Computed properties of Mg2In2O5 (R3m)

This crystal was modelled from Zn2In2O5 (R3m) by replacing Zn by Mg.

How was it computed?
Our DFT code relaxed the cell in HSE06, with our DFT code's soft PAW datasets, plane waves to 420 eV, Gaussian smearing of 0.02 eV. That geometry also served for mBJ (VASP). A copy was also relaxed with r2SCAN (our DFT code) and the machine-learned potential MACE-MPA-0.

Computing times, on virtual CPUs of a shared AMD EPYC server
Method | k-points | One run
HSE06 (our DFT code) | 8×8×8 | 93 s on 8 CPUs
r2SCAN (our DFT code) | 8×8×8 | 72 s on 1 CPU
mBJ (VASP) | 8×8×8 | not given
SCAN+rVV10 (VASP) | 8×8×8 | not given
sX-LDA (VASP) | 4×4×4 | not given
MACE-MPA-0 | n/a | under 1 s on 1 CPU
One run is the wall time to compute the 9-atom cell from scratch, at fixed geometry with those k-points, plus any analysis of its bands, orbitals and charges, which differs between methods.

Where are the atoms?
The crystal is trigonal (R3m). Its primitive cell in extended XYZ format, in Å:
9
Lattice="-3.4416 0 0 1.7208 -2.9805 0 1.7208 0.9935 11.3008" pbc="T T T"
O 0 -1.987 8.552
O 0 -1.987 3.969
O 1.721 -0.994 10.733
O 1.721 -0.994 6.424
O 0 0 1.919
Mg 0 -1.987 11.265
Mg 0 -1.987 5.929
In 1.721 -0.994 8.583
In -1.721 -0.994 2.959

Mg has 4 O at 1.96 to 2.06 Å.

What does the calculation predict?
Property | Method and value
Band gap (eV) | HSE06 gives 2.95, r2SCAN gives 2.00, mBJ gives 3.30
Formation energy (eV/atom) | HSE06 gives −2.038, r2SCAN gives −2.223, MACE-MPA-0 gives −2.126
Volume per atom (Å³) | HSE06 gives 12.88, r2SCAN gives 12.92, MACE-MPA-0 gives 13.39
Bulk modulus (GPa) | MACE-MPA-0 gives 122
Harmonic-mean electron mass (m_e) | r2SCAN gives 0.280
Shear modulus (GPa) | MACE-MPA-0 gives 43
Debye temperature from elasticity (K) | MACE-MPA-0 gives 416

In HSE06 the gap is indirect.

What is known of its stability?
At 0 K, PBEsol in our DFT code finds no imaginary vibration at the zone centre, though MACE-MPA-0 finds it unstable, with imaginary vibration in a supercell of 36 atoms (down to 84i cm⁻¹).